Relaxed structures: Nb2MoVS8

In Nb2MoVS8, one S atom in 16 (site 1 of 4) was replaced by P or Bi. All runs used one cell of 24 atoms, in which the atoms and the lattice relaxed.

Nb2MoVS8 (Imm2), relaxed in r2SCAN+D3(BJ) (our DFT code):
{"group": "Imm2", "cell": {"a": 3.253, "b": 24.249, "c": 5.646}, "sites": [["Mo", "2a", 0, 0, 0.6642], ["Nb", "4d", 0, 0.2501, 0.3344], ["S", "4d", 0, 0.0604, 0.3261], ["S", "4d", 0, 0.1848, 0.6672], ["S", "4d", 0, 0.315, 0.6677], ["S", "4d", 0, 0.4388, 0.3381], ["V", "2b", 0, 0.5, 0.669]]}

Nb2MoVS8 (Imm2), relaxed in rVV10 (our DFT code):
{"group": "Imm2", "cell": {"a": 3.295, "b": 24.432, "c": 5.721}, "sites": [["Mo", "2a", 0, 0, 0.6645], ["Nb", "4d", 0, 0.2501, 0.3343], ["S", "4d", 0, 0.0608, 0.3262], ["S", "4d", 0, 0.1844, 0.6672], ["S", "4d", 0, 0.3154, 0.6677], ["S", "4d", 0, 0.4383, 0.3381], ["V", "2b", 0, 0.5, 0.6684]]}

Nb2MoVS8 (Imm2), relaxed in optPBE-vdW (VASP):
{"group": "Imm2", "cell": {"a": 3.284, "b": 24.922, "c": 5.697}, "sites": [["Mo", "2b", 0, 0.5, 0.3355], ["Nb", "4d", 0, 0.2499, 0.6655], ["S", "4d", 0, 0.0604, 0.6623], ["S", "4d", 0, 0.1861, 0.3322], ["S", "4d", 0, 0.314, 0.3326], ["S", "4d", 0, 0.4405, 0.6737], ["V", "2a", 0, 0, 0.3317]]}

Nb2MoVS8 (Imm2), relaxed in r2SCAN+D3(BJ)-ATM (our DFT code):
{"group": "Imm2", "cell": {"a": 3.258, "b": 24.481, "c": 5.655}, "sites": [["Mo", "2b", 0, 0.5, 0.6642], ["Nb", "4d", 0, 0.2499, 0.3344], ["S", "4d", 0, 0.0606, 0.338], ["S", "4d", 0, 0.1856, 0.6677], ["S", "4d", 0, 0.3145, 0.6673], ["S", "4d", 0, 0.4402, 0.3261], ["V", "2a", 0, 0, 0.669]]}

Nb2MoVS8 (Imm2), relaxed in HSE06+D3(BJ) (our DFT code):
{"group": "Imm2", "cell": {"a": 3.194, "b": 23.433, "c": 5.542}, "sites": [["Mo", "2a", 0, 0, 0.6641], ["Nb", "4d", 0, 0.2502, 0.334], ["S", "4d", 0, 0.0622, 0.3254], ["S", "4d", 0, 0.1825, 0.6667], ["S", "4d", 0, 0.3172, 0.6675], ["S", "4d", 0, 0.437, 0.3391], ["V", "2b", 0, 0.5, 0.6707]]}

P substituting for S (site 1 of 4) in Nb2MoVS8 (Imm2), 1 in 16, relaxed in r2SCAN+D3(BJ) (our DFT code):
24
Lattice="-6.5443 -0.0334 -0.0004 -3.2722 -0.1053 5.6697 -1.5755 11.9874 -3.019" pbc="T T T"
S -3.174 10.446 -2.229
P -6.446 10.57 -2.234
Mo -8.13 11.876 -1.187
Mo -4.774 11.896 -1.187
S -4.906 4.394 -0.966
S -1.624 4.416 -0.97
S -4.927 7.566 -0.946
S -1.634 7.573 -0.944
S -8.079 10.409 0.705
S -4.814 10.428 0.704
S -4.885 1.366 0.843
S -1.611 1.443 0.84
Nb -8.22 5.946 0.916
Nb -4.871 5.971 0.911
V -9.724 11.861 1.54
V -6.454 11.867 1.605
S -6.533 4.398 1.865
S -3.269 4.373 1.876
S -6.551 7.463 1.9
S -3.278 7.534 1.936
S -6.501 1.367 3.746
S -3.269 1.383 3.748
Nb -9.813 5.863 3.793
Nb -6.55 5.893 3.832

P substituting for S (site 1 of 4) in Nb2MoVS8 (Imm2), 1 in 16, relaxed in rVV10 (our DFT code):
24
Lattice="-6.6309 -0.0223 -0.0007 -3.3149 -0.1395 5.7403 -1.6176 12.1277 -3.1387" pbc="T T T"
S -3.251 10.564 -2.365
P -6.566 10.675 -2.374
Mo -8.265 12.017 -1.312
Mo -4.876 12.03 -1.312
S -4.97 4.445 -1.003
S -1.649 4.458 -1.006
S -4.984 7.649 -0.968
S -1.658 7.656 -0.965
S -8.222 10.521 0.601
S -4.911 10.533 0.601
S -4.958 1.401 0.842
S -1.642 1.466 0.835
Nb -8.314 6.011 0.918
Nb -4.946 6.029 0.917
V -9.886 11.989 1.461
V -6.572 11.989 1.524
S -6.622 4.416 1.858
S -3.313 4.401 1.868
S -6.635 7.547 1.911
S -3.318 7.607 1.946
S -6.598 1.378 3.776
S -3.319 1.389 3.777
Nb -9.944 5.909 3.82
Nb -6.632 5.928 3.843

P substituting for S (site 1 of 4) in Nb2MoVS8 (Imm2), 1 in 16, relaxed in optPBE-vdW (VASP):
24
Lattice="-6.5958 -0.0601 -0.0018 -3.2971 -0.1139 5.7199 -1.5415 12.3516 -3.0307" pbc="T T T"
S -3.133 10.786 -2.233
P -6.428 10.879 -2.227
Mo -8.127 12.219 -1.185
Mo -4.756 12.254 -1.184
S -4.928 4.55 -0.971
S -1.625 4.577 -0.972
S -4.961 7.743 -0.946
S -1.649 7.769 -0.94
S -8.076 10.73 0.723
S -4.784 10.763 0.722
S -1.615 1.46 0.847
S -4.914 1.387 0.857
Nb -8.261 6.094 0.934
Nb -4.914 6.133 0.936
V -9.74 12.193 1.583
V -6.443 12.216 1.637
S -6.571 4.529 1.886
S -3.278 4.53 1.893
S -6.6 7.653 1.925
S -3.299 7.718 1.948
S -6.546 1.362 3.78
S -3.283 1.393 3.783
Nb -9.887 6.015 3.824
Nb -6.587 6.056 3.849

P substituting for S (site 1 of 4) in Nb2MoVS8 (Imm2), 1 in 16, relaxed in r2SCAN+D3(BJ)-ATM (our DFT code):
24
Lattice="-6.5542 -0.0371 -0.0009 -3.2768 -0.1015 5.681 -1.572 12.0989 -3.0116" pbc="T T T"
S -3.169 10.555 -2.215
P -6.444 10.694 -2.218
Mo -8.137 11.985 -1.167
Mo -4.768 12.008 -1.167
S -4.914 4.452 -0.968
S -1.625 4.47 -0.97
S -4.937 7.619 -0.948
S -1.638 7.632 -0.943
S -8.081 10.516 0.725
S -4.811 10.537 0.724
S -4.889 1.361 0.849
S -1.611 1.443 0.847
Nb -8.235 5.999 0.915
Nb -4.876 6.025 0.915
V -9.729 11.969 1.56
V -6.455 11.977 1.627
S -3.272 4.431 1.882
S -6.544 4.456 1.871
S -6.563 7.519 1.905
S -3.283 7.59 1.938
S -6.508 1.366 3.759
S -3.271 1.384 3.761
Nb -9.833 5.921 3.798
Nb -6.556 5.953 3.841

P substituting for S (site 1 of 4) in Nb2MoVS8 (Imm2), 1 in 16, relaxed in HSE06+D3(BJ) (our DFT code) (doubtful: this method may have relaxed the cell to another structure than the given one):
24
Lattice="-6.3805 -0.4265 -0.0098 -3.1867 -0.4446 5.5486 -0.8174 11.4031 -3.269" pbc="T T T"
P -5.131 9.52 -2.689
S -1.905 9.742 -2.692
Mo -3.588 11.038 -1.686
Mo -6.815 10.822 -1.62
S -4.684 3.897 -0.986
S -1.489 4.072 -0.994
S -4.887 7.055 -0.91
S -1.716 7.264 -0.868
S -6.708 9.283 0.167
S -3.518 9.579 0.173
S -4.502 1.018 0.691
S -1.284 1.281 0.691
Nb -7.955 5.177 0.849
Nb -4.808 5.432 0.897
V -8.339 10.617 1.047
V -5.278 10.84 1.08
S -6.266 3.691 1.784
S -3.099 3.927 1.79
S -6.522 6.8 1.935
S -3.256 7.01 1.931
S -2.898 1.017 3.542
S -6.079 0.871 3.551
Nb -6.368 5.156 3.726
Nb -9.59 4.95 3.751

Bi substituting for S (site 1 of 4) in Nb2MoVS8 (Imm2), 1 in 16, relaxed in r2SCAN+D3(BJ) (our DFT code):
24
Lattice="-6.5083 0.0053 -0.0003 -3.2539 -0.0132 5.6485 -1.637 12.3712 -2.8585" pbc="T T T"
S -3.265 10.988 -1.954
Bi -6.522 10.212 -1.903
S -4.871 4.577 -0.968
S -1.648 4.575 -0.971
S -4.89 7.702 -0.968
S -1.625 7.693 -0.967
S -4.879 1.522 0.914
S -1.628 1.586 0.931
Nb -8.095 6.14 0.939
Nb -4.93 6.144 0.936
S -8.145 11.029 0.99
S -4.894 11.024 0.991
S -6.511 4.525 1.85
S -3.262 4.557 1.828
Mo -6.503 0.107 1.896
Mo -3.261 0.102 1.897
S -3.257 7.682 1.853
S -6.512 7.763 1.852
Nb -9.762 6.094 3.726
Nb -6.515 6.144 3.676
S -6.516 1.583 3.787
S -3.246 1.58 3.786
V -4.88 0.115 4.735
V -8.137 0.181 4.687

Bi substituting for S (site 1 of 4) in Nb2MoVS8 (Imm2), 1 in 16, relaxed in rVV10 (our DFT code):
24
Lattice="-6.5944 0.005 -0.0001 -3.2971 -0.0118 5.7243 -1.6579 12.5214 -2.8928" pbc="T T T"
S -3.306 11.13 -1.978
Bi -6.606 10.317 -1.927
S -4.94 4.611 -0.979
S -1.666 4.609 -0.981
S -4.956 7.797 -0.978
S -1.646 7.79 -0.977
S -4.943 1.554 0.92
S -1.648 1.625 0.94
Nb -8.227 6.208 0.94
Nb -4.972 6.212 0.938
S -8.247 11.167 1.003
S -4.961 11.162 1.004
Mo -6.589 0.123 1.922
Mo -3.302 0.118 1.923
S -6.598 4.59 1.881
S -3.305 4.594 1.864
S -6.599 7.832 1.883
S -3.3 7.776 1.886
S -6.602 1.62 3.836
S -3.288 1.616 3.835
Nb -9.894 6.159 3.786
Nb -6.601 6.212 3.761
V -8.243 0.188 4.745
V -4.944 0.129 4.793

Bi substituting for S (site 1 of 4) in Nb2MoVS8 (Imm2), 1 in 16, relaxed in optPBE-vdW (VASP):
24
Lattice="-6.5696 0.0023 0 -3.2848 -0.0112 5.7011 -1.6463 12.7266 -2.8762" pbc="T T T"
S -3.289 11.33 -1.958
Bi -6.575 10.535 -1.914
S -4.92 4.73 -0.979
S -1.655 4.728 -0.981
S -4.934 7.896 -0.978
S -1.639 7.893 -0.977
S -4.926 1.548 0.927
S -1.643 1.611 0.945
Nb -8.189 6.313 0.936
Nb -4.954 6.317 0.935
S -8.21 11.366 1.009
S -4.937 11.364 1.01
Mo -6.561 0.109 1.918
Mo -3.293 0.106 1.918
S -6.571 4.699 1.869
S -3.289 4.714 1.854
S -6.572 7.934 1.871
S -3.286 7.883 1.873
Nb -6.572 6.317 3.736
S -6.579 1.602 3.825
S -3.275 1.601 3.825
Nb -9.855 6.278 3.765
V -8.212 0.175 4.74
V -4.926 0.121 4.781

Bi substituting for S (site 1 of 4) in Nb2MoVS8 (Imm2), 1 in 16, relaxed in r2SCAN+D3(BJ)-ATM (our DFT code):
24
Lattice="-6.5209 0.0034 -0.0002 -3.2603 -0.0147 5.6596 -1.6365 12.4904 -2.8649" pbc="T T T"
S -3.267 11.109 -1.958
Bi -6.529 10.338 -1.908
S -4.879 4.635 -0.973
S -1.649 4.633 -0.974
S -4.897 7.755 -0.971
S -1.628 7.751 -0.97
S -4.889 1.52 0.918
S -1.631 1.588 0.933
Nb -8.108 6.194 0.938
Nb -4.939 6.198 0.936
S -8.156 11.15 0.993
S -4.899 11.146 0.993
S -3.266 4.616 1.831
Mo -6.515 0.106 1.9
Mo -3.267 0.102 1.901
S -6.523 4.579 1.852
S -3.262 7.736 1.855
S -6.524 7.816 1.855
Nb -9.783 6.152 3.734
Nb -6.524 6.197 3.682
S -6.528 1.582 3.796
S -3.252 1.58 3.795
V -4.89 0.117 4.745
V -8.152 0.181 4.7
